Relaxed structures: Cr4SnSe8

One point defect at a time was put into Cr4SnSe8: Cr vacancy (site 1 of 2); Se vacancy (site 1 of 2); Se vacancy (site 2 of 2). The perfect cell has 26 atoms. Its lattice was held, and the atoms relaxed.

Cr4SnSe8 (R-3m), spin-polarized, relaxed in PBEsol:
{"group": "R-3m", "cell": {"a": 7.051, "c": 20.638}, "sites": [["Cr", "3a", 0, 0, 0], ["Cr", "9e", 0, 0.5, 0], ["Se", "6c", 0, 0, 0.2642], ["Se", "18h", 0, 0.5, 0.7355], ["Sn", "3b", 0, 0, 0.5]]}

A neutral Cr vacancy (site 1 of 2) in Cr4SnSe8 (R-3m), 26-atom cell, spin-polarized, relaxed in PBEsol:
25
Lattice="-7.0514 0 0 -3.5257 -6.1067 0 0 4.0711 13.7587" pbc="T T T"
Cr -7.055 -5.989 0.062
Cr -8.716 -3.112 0.062
Cr -5.395 -3.113 0.061
Se -3.53 -4.134 1.42
Se -5.347 -0.987 1.42
Se -1.713 -0.987 1.42
Se -7.055 -4.071 1.602
Sn -3.53 -2.036 3.076
Se -7.055 0 5.257
Se -8.844 -3.039 5.445
Se -5.266 -3.039 5.445
Se -3.53 -0.03 5.445
Cr -7.056 -4.071 6.824
Cr -8.709 -0.955 6.807
Cr -5.401 -0.955 6.807
Cr -7.055 1.909 6.807
Se -3.53 -2.036 8.081
Se -7.055 -2.02 8.276
Se -5.306 1.01 8.277
Se -1.753 1.01 8.276
Sn -7.056 -0.001 10.679
Se -8.861 -1.043 12.384
Se -5.25 -1.043 12.383
Se -7.056 2.084 12.383
Se -3.53 2.035 12.581

A neutral Se vacancy (site 1 of 2) in Cr4SnSe8 (R-3m), 26-atom cell, spin-polarized, relaxed in PBEsol:
{"group": "R3m", "cell": {"a": 7.051, "c": 41.276}, "sites": [["Cr", "3a", 0, 0, 0.0004], ["Cr", "3a", 0, 0, 0.5005], ["Cr", "9b", 0.1712, 0.3423, 0.3339], ["Cr", "9b", 0.1836, 0.3672, 0.8302], ["Se", "3a", 0, 0, 0.1266], ["Se", "3a", 0, 0, 0.3669], ["Se", "3a", 0, 0, 0.6311], ["Se", "9b", 0.0038, 0.5019, 0.8677], ["Se", "9b", 0.167, 0.334, 0.9666], ["Se", "9b", 0.1676, 0.3352, 0.7022], ["Se", "9b", 0.1699, 0.3398, 0.4676], ["Sn", "3a", 0, 0, 0.2513], ["Sn", "3a", 0, 0, 0.7502]]}

A neutral Se vacancy (site 2 of 2) in Cr4SnSe8 (R-3m), 26-atom cell, spin-polarized, relaxed in PBEsol (doubtful: the cells may differ in a second way, such as a distortion that only some of them made, so their differences needn't come from the stated change):
25
Lattice="-7.0514 0 0 -3.5257 -6.1067 0 0 4.0711 13.7587" pbc="T T T"
Se -8.004 -3.521 1.108
Se -4.487 -3.548 1.075
Se -2.696 -0.447 1.075
Se -6.222 -0.479 1.418
Sn -2.743 -2.488 3.27
Se -8.002 -3.522 5.56
Se -6.267 -0.453 5.574
Se -4.45 -3.503 5.702
Se -2.717 -0.502 5.702
Cr -7.932 -1.555 7.059
Cr -4.6 -1.415 7.076
Cr -6.145 1.54 7.059
Cr -2.784 1.607 7.071
Se -9.787 -2.492 8.397
Se -7.98 0.536 8.413
Se -6.252 -2.509 8.558
Se -4.479 0.562 8.558
Sn -7.104 0.03 11.044
Se -2.7 -0.469 11.989
Se -0.944 2.573 11.989
Se -4.512 2.605 12.059
Cr -2.723 1.572 13.407
Cr -8.182 -1.595 13.625
Cr -4.265 -1.609 13.631
Cr -6.235 1.777 13.625
